Relaxed structures: Cr3Co3Ir2

Biaxial strain was applied to Cr3Co3Ir2 in the (0001) plane. Positive strain is tensile. The atoms and the rest of the lattice relaxed, so that the only stress is the imposed one.

Cr3Co3Ir2 (P-6m2), -0.8% biaxial strain in the (0001) plane, relaxed in LDA (VASP):
{"group": "P-6m2", "cell": {"a": 5.035, "c": 4.034}, "sites": [["Co", "3k", 0.5041, 0.0082, 0.5], ["Cr", "3j", 0.3471, 0.1736, 0], ["Ir", "1b", 0, 0, 0.5], ["Ir", "1c", "1/3", "2/3", 0]]}

Cr3Co3Ir2 (P-6m2), +0.8% biaxial strain in the (0001) plane, relaxed in LDA (VASP):
{"group": "P-6m2", "cell": {"a": 5.116, "c": 3.993}, "sites": [["Co", "3k", 0.5049, 0.0098, 0.5], ["Cr", "3j", 0.3486, 0.1743, 0], ["Ir", "1b", 0, 0, 0.5], ["Ir", "1c", "1/3", "2/3", 0]]}

Cr3Co3Ir2 (P-6m2), +1.6% biaxial strain in the (0001) plane, relaxed in LDA (VASP):
{"group": "P-6m2", "cell": {"a": 5.156, "c": 3.973}, "sites": [["Co", "3k", 0.5054, 0.0107, 0.5], ["Cr", "3j", 0.3494, 0.1747, 0], ["Ir", "1b", 0, 0, 0.5], ["Ir", "1c", "1/3", "2/3", 0]]}

Cr3Co3Ir2 (P-6m2), +1.6% biaxial strain in the (0001) plane, other dimensions held, relaxed in LDA (VASP):
{"group": "P-6m2", "cell": {"a": 5.156, "c": 4.014}, "sites": [["Co", "3k", 0.505, 0.01, 0.5], ["Cr", "3j", 0.3489, 0.1744, 0], ["Ir", "1b", 0, 0, 0.5], ["Ir", "1c", "1/3", "2/3", 0]]}
